NiCo2 (Fd-3m)

This crystal was modelled from RhCo2 (Fd-3m) by replacing Rh by Ni.

How was it computed?
PBEsol: plane-wave DFT (VASP), gave the structure
MACE-MPA-0: machine-learned potential, relaxed for itself
BEEF-vdW: plane-wave DFT (VASP), relaxed for itself

Computing times, on virtual CPUs of a shared Intel Xeon server
Method | k-points | One run
PBEsol (VASP) | 9×9×9 | not given
BEEF-vdW (VASP) | 9×9×9 | not given
RPA@PBEsol (VASP) | n/a | not given
MACE-MPA-0 | n/a | under 1 s on 1 CPU
PBEsol+DMFT (w2dynamics) | 16×16×16 | 12 min on 8 CPUs
One run is the wall time to compute the 6-atom cell from scratch, at fixed geometry with those k-points, plus any analysis of its bands, orbitals and charges, which differs between methods. The RPA's time for a cell covers about twenty starts of its program, on the primitive cell and several k-meshes, which count as one run. DMFT's k-points and times are for primitive cells, which can have fewer atoms, and one run covers its bands and all the iterations of its loop.

BEEF-vdW is a GGA with nonlocal correlation for dispersion forces, fitted with surface chemistry in mind. The density of states is a broadened average over interpolated bands, and can be 20% or more from the value at the Fermi level itself. Bulk NiCo2 was computed with parallel spins. At its relaxed geometry under PBEsol, one antiparallel start ends about 155 meV per magnetic atom higher, and no other order was tried.

Where are the atoms?
The crystal is cubic (Fd-3m). Its primitive cell in POSCAR format:
NiCo2
1.0
0 3.2076 3.2076
3.2076 0 3.2076
3.2076 3.2076 0
Co Ni
4 2
Direct
0.625 0.625 0.625
0.125 0.625 0.625
0.625 0.625 0.125
0.625 0.125 0.625
0 0 0
0.25 0.25 0.25

What is known of its stability?
At 0 K, PBEsol finds no imaginary vibration at the zone centre, though MACE-MPA-0 finds it unstable, with imaginary vibration at the zone centre (down to 57i cm⁻¹). In PBEsol it is unstable against its elements. The RPA's numerical error is about 5 meV per atom in a crystal with a clear gap and 15 in one without (40 in a magnetic metal), or at times three times that, so it doesn't resolve smaller differences. Its formation energies count from magnetic elements whose own energies can be 0.1 to 0.2 eV per atom off. In RPA@PBEsol (VASP), at the PBEsol geometry and so with some strain energy, this crystal's formation energy from the elements is 0.225 eV/atom.

What does the calculation predict?
Property | PBEsol | MACE-MPA-0 | BEEF-vdW
Formation energy (eV/atom) | 0.248 | 0.235 | 0.210
Spin moment per atom (μB) | 1.35 | n/a | 1.37
Volume per atom (Å³) | 11.00 | 11.55 | 11.70
Bulk modulus (GPa) | 207 | 211 | 172
Density of states at E_F (states/eV per atom) | 1.47 | n/a | 1.47
Shear modulus (GPa) | 80 | 82 | 73

It has no band gap in PBEsol, and the states at the Fermi level are mainly Co d and Ni d. Dynamical mean-field theory (PBEsol+DMFT in w2dynamics; U = 7.3 eV and J = 0.88 eV on Co d; U = 8.5 eV and J = 0.93 eV on Ni d) describes the paramagnet at 600 K. Such results depend on U and J. The paramagnet is a metal whose quasiparticles are damped, so its mass enhancement is rough. It has a mass enhancement of 2.6 and unscreened d moments of up to 0.9 μB.

What has been measured?
A sample of this composition has been made, with a cell that fits Fm-3m (Nesterov et al., 2022).